Relaxed structures: CaBeTiPb2

Films of CaBeTiPb2 with (100) faces were cut to different thicknesses. Each has the bulk's composition, and bare surfaces. Indices refer to the conventional cell of the ordered crystal (P4/nmm). The in-plane lattice was held at the bulk's, and all atoms relaxed.

The (100) surface of CaBeTiPb2 (P4/nmm), 4.5 Å film, spin-polarized, relaxed in PBE (GPAW):
10
Lattice="4.4884 0 0 0 11.7216 0 0 0 15.2471" pbc="T T F"
Pb 0 11.707 6.14
Pb 2.244 3.838 6.504
Be 2.244 1.271 6.652
Ca 2.244 9.277 6.78
Ti 0 5.688 6.887
Ti 2.244 6.034 8.36
Ca 0 2.445 8.467
Be 0 10.451 8.595
Pb 0 7.884 8.744
Pb 2.244 0.014 9.107

The (100) surface of CaBeTiPb2 (P4/nmm), 6.7 Å film, spin-polarized, relaxed in PBE (GPAW):
15
Lattice="4.4884 0 0 0 11.7216 0 0 0 17.4943" pbc="T T F"
Pb 0 0.001 6.121
Be 2.244 1.394 6.44
Pb 2.244 3.928 6.476
Ca 2.244 9.274 6.742
Ti 0 5.496 7.297
Pb 2.244 0.144 8.747
Ca 0 2.583 8.747
Ti 2.244 5.789 8.747
Pb 0 7.945 8.747
Be 0 10.464 8.747
Ti 0 5.496 10.197
Ca 2.244 9.274 10.752
Pb 2.244 3.928 11.018
Be 2.244 1.394 11.054
Pb 0 0.001 11.373

The (100) surface of CaBeTiPb2 (P4/nmm), 9.0 Å film, spin-polarized, relaxed in PBE (GPAW):
20
Lattice="4.4884 0 0 0 11.7216 0 0 0 19.7414" pbc="T T F"
Pb 0 0.136 6.016
Be 2.244 1.55 6.502
Ca 2.244 9.321 6.633
Pb 2.244 3.993 6.906
Ti 0 5.489 7.577
Pb 0 8.02 8.498
Pb 2.244 0.146 8.637
Be 0 10.461 8.602
Ca 0 2.557 8.945
Ti 2.244 5.932 9.301
Ti 0 5.79 10.44
Ca 2.244 9.165 10.797
Be 2.244 1.261 11.14
Pb 0 11.575 11.105
Pb 2.244 3.701 11.244
Ti 2.244 6.233 12.164
Pb 0 7.729 12.836
Ca 0 2.401 13.109
Be 0 10.171 13.239
Pb 2.244 11.586 13.726
